Relaxed structures: TaNbN

In TaNbN, one N atom in 9 (site 2 of 2) was replaced by C, O or F. All runs used one cell of 27 atoms, in which the atoms and the lattice relaxed.

C substituting for N (site 2 of 2) in TaNbN (P31m), 1 in 9, relaxed in r2SCAN (VASP):
{"group": "R3m", "cell": {"a": 9.205, "c": 14.851}, "sites": [["C", "3a", 0, 0, 0.0002], ["N", "3a", 0, 0, 0.3331], ["N", "3a", 0, 0, 0.6661], ["N", "18c", 0, 0.3334, 0.5008], ["Nb", "9b", 0.1098, 0.5549, 0.7491], ["Nb", "9b", 0.1108, 0.5554, 0.0823], ["Nb", "9b", 0.1111, 0.2222, 0.749], ["Ta", "9b", 0.2219, 0.111, 0.2505], ["Ta", "9b", 0.222, 0.4439, 0.5838], ["Ta", "9b", 0.2222, 0.4443, 0.2506]]}

C substituting for N (site 2 of 2) in TaNbN (P31m), 1 in 9, relaxed in PBEsol (VASP):
{"group": "R3m", "cell": {"a": 9.144, "c": 14.771}, "sites": [["C", "3a", 0, 0, 0.0003], ["N", "3a", 0, 0, 0.3333], ["N", "3a", 0, 0, 0.6665], ["N", "18c", 0, 0.3334, 0.5004], ["Nb", "9b", 0.1098, 0.5549, 0.7494], ["Nb", "9b", 0.111, 0.5555, 0.0825], ["Nb", "9b", 0.111, 0.222, 0.7494], ["Ta", "9b", 0.2218, 0.1109, 0.2503], ["Ta", "9b", 0.2219, 0.4438, 0.5836], ["Ta", "9b", 0.2222, 0.1111, 0.5839]]}

O substituting for N (site 2 of 2) in TaNbN (P31m), 1 in 9, relaxed in r2SCAN (VASP):
{"group": "R3m", "cell": {"a": 9.167, "c": 14.929}, "sites": [["N", "3a", 0, 0, 0.3329], ["N", "3a", 0, 0, 0.6664], ["N", "18c", 0.0001, 0.3332, 0.8341], ["Nb", "9b", 0.1083, 0.5542, 0.7495], ["Nb", "9b", 0.111, 0.222, 0.4155], ["Nb", "9b", 0.1111, 0.2222, 0.7488], ["O", "3a", 0, 0, 0.9998], ["Ta", "9b", 0.2206, 0.4413, 0.5835], ["Ta", "9b", 0.2221, 0.111, 0.584], ["Ta", "9b", 0.2222, 0.4444, 0.9175]]}

O substituting for N (site 2 of 2) in TaNbN (P31m), 1 in 9, relaxed in PBEsol (VASP):
{"group": "R3m", "cell": {"a": 9.11, "c": 14.838}, "sites": [["N", "3a", 0, 0, 0.3332], ["N", "3a", 0, 0, 0.6666], ["N", "18c", 0, 0.3335, 0.5004], ["Nb", "9b", 0.1087, 0.5544, 0.7498], ["Nb", "9b", 0.111, 0.2219, 0.4159], ["Nb", "9b", 0.111, 0.2221, 0.7491], ["O", "3a", 0, 0, 0], ["Ta", "9b", 0.2208, 0.4417, "7/12"], ["Ta", "9b", 0.222, 0.111, 0.5838], ["Ta", "9b", 0.2222, 0.1111, 0.2507]]}

F substituting for N (site 2 of 2) in TaNbN (P31m), 1 in 9, relaxed in r2SCAN (VASP):
{"group": "R3m", "cell": {"a": 9.205, "c": 14.999}, "sites": [["F", "3a", 0, 0, 0.0035], ["N", "3a", 0, 0, 0.3305], ["N", "3a", 0, 0, 0.6678], ["N", "18c", 0.0005, 0.3345, 0.1675], ["Nb", "9b", 0.0952, 0.5476, 0.7501], ["Nb", "9b", 0.1105, 0.2209, 0.7497], ["Nb", "9b", 0.1108, 0.2217, 0.414], ["Ta", "9b", 0.215, 0.43, 0.5828], ["Ta", "9b", 0.2212, 0.1106, 0.2494], ["Ta", "9b", 0.2219, 0.111, 0.585]]}

F substituting for N (site 2 of 2) in TaNbN (P31m), 1 in 9, relaxed in PBEsol (VASP):
{"group": "R3m", "cell": {"a": 9.148, "c": 14.897}, "sites": [["F", "3a", 0, 0, 0.0034], ["N", "3a", 0, 0, 0.3312], ["N", "3a", 0, 0, 0.6678], ["N", "18c", 0.0004, 0.3328, 0.5004], ["Nb", "9b", 0.0964, 0.5482, 0.7504], ["Nb", "9b", 0.1106, 0.2212, 0.7498], ["Nb", "9b", 0.1108, 0.2216, 0.4146], ["Ta", "9b", 0.2153, 0.4307, 0.5826], ["Ta", "9b", 0.2216, 0.1108, 0.2496], ["Ta", "9b", 0.222, 0.111, 0.5848]]}
